Li2CuIn (Fm-3m)

This crystal was modelled from Li2MgIn (Fm-3m) by replacing Mg by Cu.

Method
We optimised the atoms and lattice with plane-wave PBEsol in VASP, keeping the symmetry. For comparison we relaxed it with the machine-learned potential PET-OMat-S.

Computing times, on virtual CPUs of a shared server
Method | k-points | One run
PBEsol (VASP) | 10×10×10 | 38 s on 1 CPU
r2SCAN (VASP) | 10×10×10 | 2.9 min on 2 CPUs
PET-OMat-S | n/a | under 1 s on 1 CPU
One run is the wall time to compute the 4-atom cell from scratch, at fixed geometry with those k-points, plus any analysis of its bands, orbitals and charges, which differs between methods.

The plasma energy is the unscreened one, from the bands' slopes on the Fermi surface, which was sampled on a fine grid of its own, and not on the k-mesh. It is not the plasmon's energy, which is shifted by transitions between bands. Among metals that have been measured, Drude fits to optical data mostly come within 10% of such values for simple and noble metals. They are up to about 40% lower for transition metals and their compounds, and lower still for strongly correlated ones. The product ρλ of resistivity and mean free path follows from the Fermi surface alone, which was sampled on a fine grid of its own, and not on the k-mesh. It assumes one mean free path λ for all electrons, and gives neither ρ nor λ by itself. The smaller it is, the less resistivity a thin film's or wire's surfaces add. As a guide to real films it is rough: among metals that have been measured, fits to resistivity against thickness match it for some, and are larger for most, at times tenfold.

Structure
data_Li2CuIn
_symmetry_space_group_name_H-M 'Fm-3m'
_symmetry_Int_Tables_number 225
_cell_length_a 6.194
_cell_length_b 6.194
_cell_length_c 6.194
_cell_angle_alpha 90
_cell_angle_beta 90
_cell_angle_gamma 90
loop_
_atom_site_label
_atom_site_fract_x
_atom_site_fract_y
_atom_site_fract_z
Li1 0.25 0.25 0.25
Cu1 0 0 0.5
In1 0 0 0

Properties
Method | Formation energy (eV/atom) | Volume per atom (Å³) | Drude plasma energy (mean over directions), in eV | Resistivity times mean free path, ρλ (mean over directions), in 10⁻¹⁶ Ω m²
PBEsol | −0.121 | 14.85 | 7.92 | 8.6
PET-OMat-S | −0.142 | 15.58 | n/a | n/a

It has no band gap in PBEsol. PBEsol+D3(BJ) in the program Quantum ESPRESSO disagrees on the volume per atom, giving 13.59 Å³.

Stability
At 0 K, PBEsol finds no imaginary vibration at the zone centre, though PET-OMat-S finds a vibration that is very soft or unstable.